LiAsWO6 (Imma)

LiAsWO6 was built from LiSbWO6 (Imma) by replacing Sb by As.

Method
Structure relaxed by r2SCAN in our DFT code. Also run on that structure: the hybrid HSE06@PBE (GPAW). Relaxed separately: PBEsol (our DFT code).

Computing times, on virtual CPUs of a shared Intel Xeon (Granite Rapids) server
Method | k-points | One run
r2SCAN (our DFT code) | 4×4×4 | 76 s on 2 CPUs
r2SCAN (VASP) | 4×4×4 | not given
PBEsol (our DFT code) | 4×4×4 | 88 s on 1 CPU
r2SCAN (our DFT code, second run) | 4×4×4 | 50 s on 1 CPU
HSE06@PBE (GPAW) | 2×2×2 | not given
One run is the wall time to compute the 18-atom cell from scratch, at fixed geometry with those k-points, plus any analysis of its bands, orbitals and charges, which differs between methods.

A machine-learned potential finds that this structure, once disturbed, distorts and gains at least 17 meV per atom. Spin-orbit coupling is left out of the properties listed below, though the crystal holds W.

Structure
{"space_group": "Imma (No. 74)", "abc_angstrom": [6.748, 7.193, 9.781], "angles": [90, 90, 90], "sites": [["Li", "4b", 0, 0, 0.5], ["O", "16j", 0.2018, 0.569, 0.1246], ["O", "4e", 0, 0.25, 0.6807], ["O", "4e", 0, 0.25, 0.0661], ["As", "4d", 0.25, 0.25, 0.75], ["W", "4a", 0, 0, 0]]}

Li has 6 O at 2.40 to 2.52 Å; As has 6 O at 1.82 Å; W has 6 O at 1.89 to 1.91 Å.

Properties
Property | r2SCAN | HSE06@PBE | PBEsol
Band gap (eV) | 2.91 | 4.16 | 2.43
Formation energy (eV/atom) | −1.851 | n/a | −1.785
Volume per atom (Å³) | 13.19 | n/a | 13.27
Harmonic-mean electron mass (m_e) | 1.190 | n/a | 1.079
Harmonic-mean hole mass (m_e) | 1.15 | n/a | 1.13

In r2SCAN the gap is indirect; the valence edge is mainly O p; the conduction edge is mainly O p and W d.

Stability
At 0 K, the machine-learned potential PET-MAD-S 1.6+D3(BJ) finds it unstable, with imaginary vibration at the zone centre (down to 215i cm⁻¹).